La5Os3FeO16 (P-1)

The starting structure is that of La5MnOs3O16 (P-1), with Mn replaced by Fe.

Method
VASP relaxed the atoms and the lattice in PBE+U, with PBE PAW potentials (O, Fe_pv, La, Os), a 520 eV cutoff, Gaussian smearing of 0.05 eV, U = 5.3 eV on Fe d and 4×4×2 k-points along the computed cell's own vectors. r2SCAN was run once at that geometry, with no U, from the same starting spins. The spins are collinear and spin–orbit coupling is left out, so no moment has an orbital part. An atom's moment is the part within a sphere round it, so the atoms' moments needn't add up to the cell's. In a test, such moments on V to Ni lay typically 0.2 to 0.4 μB from measured ordered moments.

Computing times, on virtual CPUs of a shared Intel Xeon server
Method | k-points | Work | Runs | Total CPU time
PBE+U (VASP) | 4×4×2 | 1 cell of 25 atoms, relaxed | 9 | 31 h
r2SCAN (VASP) | 4×4×2 | 1 cell of 25 atoms, fixed geometry | 1 | 11 h
A total includes any relaxation, mostly from another method's geometry, and further runs for band edges, spin states, other properties or references, whose cells and meshes can differ.

In a metal, r2SCAN tends to overstate moments. The PBE+U formation energy is against the pure elements, each relaxed by the same method but with no U on Fe. It includes the fitted corrections of Wang et al. (2021) that the Materials Project uses: −0.687 eV for each O and −2.256 eV for each Fe. In a test on known compounds, such values lay typically 0.05 eV per atom from measured enthalpies, and over 0.18 in one case of ten. It doesn't show whether the crystal is stable against other compounds.

Results
Net spin moment of the 25-atom cell: PBE+U gives 1.10 μB, r2SCAN gives 1.15 μB
Formation energy: PBE+U gives −2.757 eV/atom
Volume: PBE+U gives 13.18 Å³ per atom

In PBE+U the state given has antiparallel spins that don't cancel, and no gap or one of under 0.1 eV. Its spins started with sizes of 5 μB on Fe and 1 μB on Os. The crystal was first relaxed from a start with parallel spins, and one other pattern of signs was then tried at that geometry. That ended with much the same moments as the first. An order that wasn't tried may lie lower. The relaxation kept the symmetry of the atoms and their starting spins. Any distortions of under 0.02 Å were then averaged out.

Structure
The crystal is triclinic (P-1). Its 25-atom cell in JSON:
{"lattice_angstrom": [[5.6968, -0.0262, -0.0079], [-0.1122, 5.6956, -0.014], [-0.6825, -0.746, 10.1552]], "species": ["O", "O", "O", "O", "O", "O", "O", "O", "O", "O", "O", "O", "O", "O", "O", "O", "Fe", "La", "La", "La", "La", "La", "Os", "Os", "Os"], "fractional": [[0.3142, 0.3069, 0.4334], [0.6858, 0.6931, 0.5666], [0.2306, 0.2233, 0.6765], [0.7694, 0.7767, 0.3235], [0.5453, 0.5456, 0.7976], [0.4547, 0.4544, 0.2024], [0.9202, 0.9237, 0.8115], [0.0798, 0.0763, 0.1885], [0.7011, 0.2197, 0.6319], [0.2989, 0.7803, 0.3681], [0.2123, 0.6919, 0.6322], [0.7877, 0.3081, 0.3678], [0.2969, 0.8209, 0.9934], [0.7031, 0.1791, 0.0066], [0.8206, 0.7025, 0.0322], [0.1794, 0.2975, 0.9678], [0.5, 0.5, 0.0], [0.5076, 0.0265, 0.2039], [0.4924, 0.9735, 0.7961], [0.0297, 0.5033, 0.2085], [0.9703, 0.4967, 0.7915], [0.0, 0.0, 0.5], [0.4498, 0.4482, 0.607], [0.5502, 0.5518, 0.393], [0.0, 0.0, 0.0]]}

Spin moments in μB, in the same order of atoms:
PBE+U: 0.00 0.00 0.00 0.00 0.01 0.01 −0.14 −0.14 0.00 0.00 0.00 0.00 −0.08 −0.08 −0.06 −0.06 3.71 −0.02 −0.02 −0.02 −0.02 0.00 0.01 0.01 −1.88
r2SCAN: −0.01 −0.01 0.00 0.00 0.05 0.05 −0.17 −0.17 −0.01 −0.01 −0.01 −0.01 −0.05 −0.05 −0.02 −0.02 3.76 −0.01 −0.01 −0.01 −0.01 0.00 −0.06 −0.06 −1.98